Ti2VRh9 (P-3m1)

This crystal was built from TiRh3 (Pm-3m) by replacing 33.3% of the Ti by V in an ordered pattern.

How was it computed?
Our DFT code relaxed the cell in r2SCAN, with our DFT code's soft PAW datasets, plane waves to 500 eV, Gaussian smearing of 0.1 eV. A copy was also relaxed with the hybrid HSE06 (our DFT code), PBEsol (our DFT code) and the machine-learned potential MACE-MPA-0.

Computing times, on virtual CPUs of a shared AMD EPYC server
Method | k-points | One run
r2SCAN (our DFT code) | 7×7×5 | 59 s on 1 CPU
r2SCAN (VASP) | 7×7×5 | not given
PBEsol (our DFT code) | 7×7×5 | 40 s on 1 CPU
revTPSS (VASP) | 7×7×5 | not given
MS-PBEl (VASP) | 7×7×5 | not given
HSE06 (our DFT code) | 7×7×5 | 56 s on 8 CPUs
HSE12s (our DFT code) | 7×7×5 | 68 s on 8 CPUs
MACE-MPA-0 | n/a | under 1 s on 1 CPU
One run is the wall time to compute the 12-atom cell from scratch, at fixed geometry with those k-points, plus any analysis of its bands, orbitals and charges, which differs between methods.

HSE06 tends to make a metal's bands too wide and its moments too large, so a GGA is often nearer to measurement. The density of states is a broadened average over interpolated bands, and can be 20% or more from the value at the Fermi level itself.

What does the calculation predict?
Property | Method and value
Formation energy (eV/atom) | r2SCAN gives −0.596, HSE06 gives −0.706, PBEsol gives −0.567, MACE-MPA-0 gives −0.543
Volume per atom (Å³) | r2SCAN gives 13.76, HSE06 gives 13.55, PBEsol gives 13.55, MACE-MPA-0 gives 14.24
Bulk modulus (GPa) | PBEsol gives 269, MACE-MPA-0 gives 236
Density of states within 0.4 eV of E_F (states/eV per atom) | r2SCAN gives 0.75, HSE06 gives 0.50, PBEsol gives 0.80
Shear modulus (GPa) | PBEsol gives 156, MACE-MPA-0 gives 123
Debye temperature from elasticity (K) | PBEsol gives 523, MACE-MPA-0 gives 471

It has no band gap in r2SCAN, and the states at the Fermi level are mainly Rh d. It has none in HSE06 or HSE12s either.

What is known of its stability?
At 0 K, r2SCAN finds no imaginary vibration at the zone centre. Its r2SCAN energy of mixing from TiRh3 and VRh3 in the Pm-3m structure is −7 meV/atom.

Where are the atoms?
The crystal is trigonal, P-3m1 (No. 164), with a = 5.380 Å, c = 6.589 Å. Its sites are V 1a (0, 0, 0); Ti 2d (2/3, 1/3, 0.335); Rh 3e (0, 1/2, 0), 6i (0.1653, 0.3306, 0.330).